Relaxed structures: LaP

In LaP, every P atom was replaced by As or Sb. Each began in the structure of LaP, and the atoms and the lattice relaxed within its symmetry.

LaAs (Fm-3m), relaxed in SCAN (VASP):
{"group": "Fm-3m", "cell": {"a": 6.189}, "sites": [["As", "4b", 0, 0, 0.5], ["La", "4a", 0, 0, 0]]}

LaSb (Fm-3m), relaxed in SCAN (VASP):
{"group": "Fm-3m", "cell": {"a": 6.537}, "sites": [["La", "4a", 0, 0, 0], ["Sb", "4b", 0, 0, 0.5]]}

LaAs (Fm-3m), held on the lattice of LaP, relaxed in r2SCAN (our DFT code):
{"group": "Fm-3m", "cell": {"a": 6.071}, "sites": [["As", "4b", 0, 0, 0.5], ["La", "4a", 0, 0, 0]]}

LaAs (Fm-3m), held on the lattice of LaP, relaxed in LDA (GPAW):
{"group": "Fm-3m", "cell": {"a": 5.941}, "sites": [["As", "4b", 0, 0, 0.5], ["La", "4a", 0, 0, 0]]}

LaAs (Fm-3m), held on the lattice of LaP, relaxed in SCAN (VASP):
{"group": "Fm-3m", "cell": {"a": 6.059}, "sites": [["As", "4b", 0, 0, 0.5], ["La", "4a", 0, 0, 0]]}
